Relaxed structures: CoAl

In CoAl, every Co atom was replaced by Ni, Rh or Ag. Each began in the structure of CoAl, and the atoms and the lattice relaxed within its symmetry.

CoAl (P63/mmc), spin-polarized, relaxed in PBEsol (VASP):
{"group": "P6_3/mmc", "cell": {"a": 2.681, "c": 7.652}, "sites": [["Al", "2a", 0, 0, 0], ["Co", "2c", "1/3", "2/3", 0.25]]}

NiAl (P63/mmc), relaxed in PBEsol (VASP) (doubtful):
{"group": "P6_3/mmc", "cell": {"a": 2.707, "c": 7.678}, "sites": [["Al", "2a", 0, 0, 0], ["Ni", "2c", "1/3", "2/3", 0.25]]}

NiAl (P63/mmc), relaxed in PBE (GPAW):
{"group": "P6_3/mmc", "cell": {"a": 2.736, "c": 7.767}, "sites": [["Al", "2a", 0, 0, 0], ["Ni", "2c", "1/3", "2/3", 0.25]]}

NiAl (P63/mmc), relaxed in LDA (SIESTA):
{"group": "P6_3/mmc", "cell": {"a": 2.674, "c": 7.613}, "sites": [["Al", "2a", 0, 0, 0], ["Ni", "2c", "1/3", "2/3", 0.25]]}

RhAl (P63/mmc), relaxed in PBEsol (VASP):
{"group": "P6_3/mmc", "cell": {"a": 2.848, "c": 7.844}, "sites": [["Al", "2a", 0, 0, 0], ["Rh", "2c", "1/3", "2/3", 0.25]]}

RhAl (P63/mmc), relaxed in PBE (GPAW):
{"group": "P6_3/mmc", "cell": {"a": 2.901, "c": 7.88}, "sites": [["Al", "2a", 0, 0, 0], ["Rh", "2c", "1/3", "2/3", 0.25]]}

AgAl (P63/mmc), relaxed in PBEsol (VASP):
{"group": "P6_3/mmc", "cell": {"a": 2.923, "c": 8.786}, "sites": [["Ag", "2c", "1/3", "2/3", 0.25], ["Al", "2a", 0, 0, 0]]}

AgAl (P63/mmc), relaxed in PBE (GPAW):
{"group": "P6_3/mmc", "cell": {"a": 2.968, "c": 8.92}, "sites": [["Ag", "2c", "1/3", "2/3", 0.25], ["Al", "2a", 0, 0, 0]]}

AgAl (P63/mmc), held on the lattice of CoAl, relaxed in PBEsol (VASP):
{"group": "P6_3/mmc", "cell": {"a": 2.681, "c": 7.652}, "sites": [["Ag", "2c", "1/3", "2/3", 0.25], ["Al", "2a", 0, 0, 0]]}

AgAl (P63/mmc), held on the lattice of CoAl, relaxed in PBE (GPAW):
{"group": "P6_3/mmc", "cell": {"a": 2.714, "c": 7.762}, "sites": [["Ag", "2c", "1/3", "2/3", 0.25], ["Al", "2a", 0, 0, 0]]}

AgAl (P63/mmc), held on the lattice of CoAl, relaxed in LDA (SIESTA):
{"group": "P6_3/mmc", "cell": {"a": 2.641, "c": 7.604}, "sites": [["Ag", "2c", "1/3", "2/3", 0.25], ["Al", "2a", 0, 0, 0]]}
